Mo4SnPN2 (P-6m2)

This crystal was modelled from Ti4SnPN2 (P-6m2) by replacing Ti by Mo.

We optimised the atoms and lattice with plane-wave r2SCAN, keeping the symmetry. For comparison we relaxed it with the hybrid HSE06 and PBEsol.

Computing times, on virtual CPUs of a shared AMD EPYC server
Method | k-points | One run
r2SCAN | 13×13×3 | 42 s on 1 CPU
PBEsol | 13×13×3 | 18 s on 1 CPU
r2SCAN+SOC | 13×13×3 | 84 s on 1 CPU
HSE06 | 11×11×3 | 37 s on 6 CPUs
HISS | 11×11×3 | 38 s on 6 CPUs
One run is the wall time to compute the 8-atom cell from scratch, at fixed geometry with those k-points, plus any analysis of its bands, orbitals and charges, which differs between methods.

A machine-learned potential finds that this structure, once disturbed, distorts and gains at least 85 meV per atom. The formation energy's elemental references include orthorhombic P. HSE06 tends to make a metal's bands too wide and its moments too large, so a GGA is often nearer to measurement. The density of states is a broadened average over interpolated bands, and can be 20% or more from the value at the Fermi level itself.

data_Mo4SnPN2
_symmetry_space_group_name_H-M 'P-6m2'
_symmetry_Int_Tables_number 187
_cell_length_a 3.303
_cell_length_b 3.303
_cell_length_c 11.841
_cell_angle_alpha 90
_cell_angle_beta 90
_cell_angle_gamma 120
loop_
_atom_site_label
_atom_site_fract_x
_atom_site_fract_y
_atom_site_fract_z
N1 0.3333 0.6667 0.2438
P1 0 0 0.5
Mo1 0.6667 0.3333 0.3693
Mo2 0 0 0.1983
Sn1 0.6667 0.3333 0

At 0 K, PBEsol finds no imaginary vibration at the zone centre, though the machine-learned potential MACE-MPA-0 finds it unstable, with imaginary vibration in a supercell of 32 atoms (down to 78i cm⁻¹).

Formation energy (eV/atom): r2SCAN gives −0.198, HSE06 gives −0.136, PBEsol gives −0.296
Volume per atom (Å³): r2SCAN gives 13.99, HSE06 gives 13.71, PBEsol gives 13.67
Bulk modulus (GPa): HSE06 gives 212, PBEsol gives 203
Density of states at E_F (states/eV per atom): r2SCAN gives 0.39, HSE06 gives 0.28, PBEsol gives 0.46

It has no band gap in r2SCAN, and the states at the Fermi level are mainly Mo d. It has none in HSE06 or HISS either. The machine-learned potential MACE-MPA-0 disagrees on the bulk modulus, giving 137 GPa.